Relaxed structures: Cu4Al

In Cu4Al, every Al atom was replaced by Ni or Pt. Each began in the structure of Cu4Al, and the atoms and the lattice relaxed within its symmetry.

Cu4Al (C2/m), relaxed in r2SCAN (our DFT code):
{"group": "C2/m", "cell": {"a": 8.125, "b": 3.604, "c": 5.739, "beta": 134.74}, "sites": [["Al", "2a", 0, 0, 0], ["Cu", "4i", 0.1013, 0.5, 0.7992], ["Cu", "4i", 0.198, 0, 0.5967]]}

Cu4Al (C2/m), relaxed in PBEsol (our DFT code):
{"group": "C2/m", "cell": {"a": 8.109, "b": 3.592, "c": 5.729, "beta": 134.86}, "sites": [["Al", "2a", 0, 0, 0], ["Cu", "4i", 0.1012, 0.5, 0.7988], ["Cu", "4i", 0.1977, 0, 0.5965]]}

Cu4Al (C2/m), relaxed in LDA (SIESTA):
{"group": "C2/m", "cell": {"a": 7.954, "b": 3.56, "c": 5.62, "beta": 134.72}, "sites": [["Al", "2a", 0, 0, 0], ["Cu", "4i", 0.1007, 0.5, 0.7979], ["Cu", "4i", 0.1974, 0, 0.5967]]}

Cu4Ni (C2/m), relaxed in r2SCAN (our DFT code):
{"group": "C2/m", "cell": {"a": 7.923, "b": 3.56, "c": 5.6, "beta": 134.92}, "sites": [["Cu", "4i", 0.1008, 0.5, 0.8021], ["Cu", "4i", 0.2012, 0, 0.6005], ["Ni", "2a", 0, 0, 0]]}

Cu4Ni (started in C2/m), relaxed in PBEsol (our DFT code) (doubtful: it relaxed to a cell whose proportions differ from the given one's by over 8%):
{"group": "I4/m", "cell": {"a": 5.588, "c": 3.547}, "sites": [["Cu", "8h", 0.1008, 0.2988, 0.5], ["Ni", "2a", 0, 0, 0]]}

Cu4Ni (C2/m), relaxed in LDA (SIESTA):
{"group": "C2/m", "cell": {"a": 7.776, "b": 3.5, "c": 5.499, "beta": 134.86}, "sites": [["Cu", "4i", 0.1007, 0.5, 0.8018], ["Cu", "4i", 0.2012, 0, 0.6006], ["Ni", "2a", 0, 0, 0]]}

Cu4Pt (started in C2/m), relaxed in PBEsol (our DFT code) (doubtful: it relaxed to a cell whose proportions differ from the given one's by over 8%):
{"group": "I4/m", "cell": {"a": 5.743, "c": 3.688}, "sites": [["Cu", "8h", 0.0961, 0.6967, 0.5], ["Pt", "2a", 0, 0, 0]]}

Cu4Ni (C2/m), held on the lattice of Cu4Al, relaxed in r2SCAN (our DFT code):
{"group": "C2/m", "cell": {"a": 8.126, "b": 3.603, "c": 5.74, "beta": 134.75}, "sites": [["Cu", "4i", 0.101, 0.5, 0.8027], ["Cu", "4i", 0.2018, 0, 0.6008], ["Ni", "2a", 0, 0, 0]]}

Cu4Ni (C2/m), held on the lattice of Cu4Al, relaxed in PBEsol (our DFT code):
{"group": "C2/m", "cell": {"a": 8.109, "b": 3.592, "c": 5.73, "beta": 134.86}, "sites": [["Cu", "4i", 0.1009, 0.5, 0.8026], ["Cu", "4i", 0.2017, 0, 0.6007], ["Ni", "2a", 0, 0, 0]]}

Cu4Ni (C2/m), held on the lattice of Cu4Al, relaxed in LDA (SIESTA):
{"group": "C2/m", "cell": {"a": 7.958, "b": 3.559, "c": 5.623, "beta": 134.75}, "sites": [["Cu", "4i", 0.1009, 0.5, 0.8023], ["Cu", "4i", 0.2014, 0, 0.6006], ["Ni", "2a", 0, 0, 0]]}
